Computed properties of Nb2SiB (P63/mmc)

This crystal was modelled from Nb2AlC (P63/mmc) by replacing Al by Si, then replacing C by B.

We optimised the atoms and lattice with plane-wave r2SCAN in VASP, keeping the symmetry. We then ran RPA@r2SCAN (VASP) on the result. For comparison we relaxed it with PBEsol (GPAW).

Computing times, on virtual CPUs of a shared Intel Xeon server
Method | k-points | One run
r2SCAN (VASP) | 13×13×3 | not given
PBEsol (GPAW) | 13×13×3 | 91 s on 2 CPUs
SCAN (VASP) | 13×13×3 | not given
RPA@r2SCAN (VASP) | n/a | not given
PBEsol+DMFT (w2dynamics) | 16×16×4 | not given
One run is the wall time to compute the 8-atom cell from scratch, at fixed geometry with those k-points, plus any analysis of its bands, orbitals and charges, which differs between methods. The RPA's time for a cell covers about twenty starts of its program, on the primitive cell and several k-meshes, which count as one run. DMFT's k-points and times are for primitive cells, which can have fewer atoms, and one run covers its bands and all the iterations of its loop.

The RPA's numerical error is about 5 meV per atom in a crystal with a clear gap and 15 in one without, or at times three times that, so it doesn't resolve smaller differences. Optical values are for the mean permittivity over polarisations, from direct transitions, broadened by 0.1 eV or more, and lack excitons, local fields and phonons. They have a k-mesh of their own (20×20×4), which can leave them a few per cent off. Free electrons have Gaussian fillings of 0.2 eV here, and an assumed damping of 0.1 eV. In tests on known metals, the reflectance of orange or red light was typically 5 points off, but up to 30 in coloured ones such as copper and gold. In tests on known crystals, the index and extinction at 193 nm were typically 0.1 off, and at times 0.6.

The crystal is hexagonal (P63/mmc). Its primitive cell in extended XYZ format, in Å:
8
Lattice="1.6411 -2.8425 0 1.6411 2.8425 0 0 0 12.4308" pbc="T T T"
B 0 0 0
B 0 0 6.215
Si 1.641 0.948 3.108
Si 1.641 -0.948 9.323
Nb 1.641 0.948 7.479
Nb 1.641 -0.948 4.952
Nb 1.641 -0.948 1.264
Nb 1.641 0.948 11.167

Property | Method and value
Formation energy (eV/atom) | r2SCAN gives −0.587, PBEsol gives −0.599, RPA@r2SCAN gives −0.563
Volume per atom (Å³) | r2SCAN gives 14.50, PBEsol gives 14.18
Reflectance at 589 nm (%) | r2SCAN gives 48.7, PBEsol gives 48.1
Refractive index at 589 nm | r2SCAN gives 4.09, PBEsol gives 3.70
Extinction coefficient at 193 nm | r2SCAN gives 2.38, PBEsol gives 2.30

It has no band gap in r2SCAN, and the states at the Fermi level are mainly Nb d. Dynamical mean-field theory (PBEsol+DMFT in w2dynamics; U = 3 eV and J = 0.48 eV on Nb d) describes the paramagnet at 600 K. Such results depend on U and J. The paramagnet is a Fermi liquid. It has a mass enhancement of 1.1 and no large unscreened d moment.

At 0 K, the machine-learned potential MACE-MPA-0 finds no imaginary vibration in a supercell of 32 atoms.